Relaxed structures: Cu3InO6

In Cu3InO6, every O atom was replaced by S or Se. Each began in the structure of Cu3InO6, and the atoms and the lattice relaxed within its symmetry.

Cu3InO6 (Cmmm), spin-polarized, relaxed in BEEF-vdW (VASP) (doubtful):
{"group": "Cmmm", "cell": {"a": 6.967, "b": 9.805, "c": 3.246}, "sites": [["Cu", "2a", 0, 0, 0], ["Cu", "4f", 0.25, 0.25, 0.5], ["In", "2b", 0, 0.5, 0], ["O", "4j", 0, 0.3471, 0.5], ["O", "8p", 0.1969, 0.127, 0]]}

Cu3InO6 (Cmmm), spin-polarized, relaxed in r2SCAN (VASP) (doubtful):
{"group": "Cmmm", "cell": {"a": 6.876, "b": 9.686, "c": 3.147}, "sites": [["Cu", "2a", 0, 0, 0], ["Cu", "4f", 0.25, 0.25, 0.5], ["In", "2b", 0, 0.5, 0], ["O", "4j", 0, 0.3471, 0.5], ["O", "8p", 0.195, 0.1263, 0]]}

Cu3InSe6 (Cmmm), unstable to distortion according to a learned potential, relaxed in BEEF-vdW (VASP):
{"group": "Cmmm", "cell": {"a": 9.934, "b": 11.474, "c": 4.003}, "sites": [["Cu", "2a", 0, 0, 0], ["Cu", "4f", 0.25, 0.25, 0.5], ["In", "2b", 0, 0.5, 0], ["Se", "4j", 0, 0.3333, 0.5], ["Se", "8p", 0.2001, 0.1175, 0]]}

Cu3InSe6 (Cmmm), unstable to distortion according to a learned potential, relaxed in r2SCAN (VASP):
{"group": "Cmmm", "cell": {"a": 9.637, "b": 11.381, "c": 3.93}, "sites": [["Cu", "2a", 0, 0, 0], ["Cu", "4f", 0.25, 0.25, 0.5], ["In", "2b", 0, 0.5, 0], ["Se", "4j", 0, 0.334, 0.5], ["Se", "8p", 0.2004, 0.1184, 0]]}
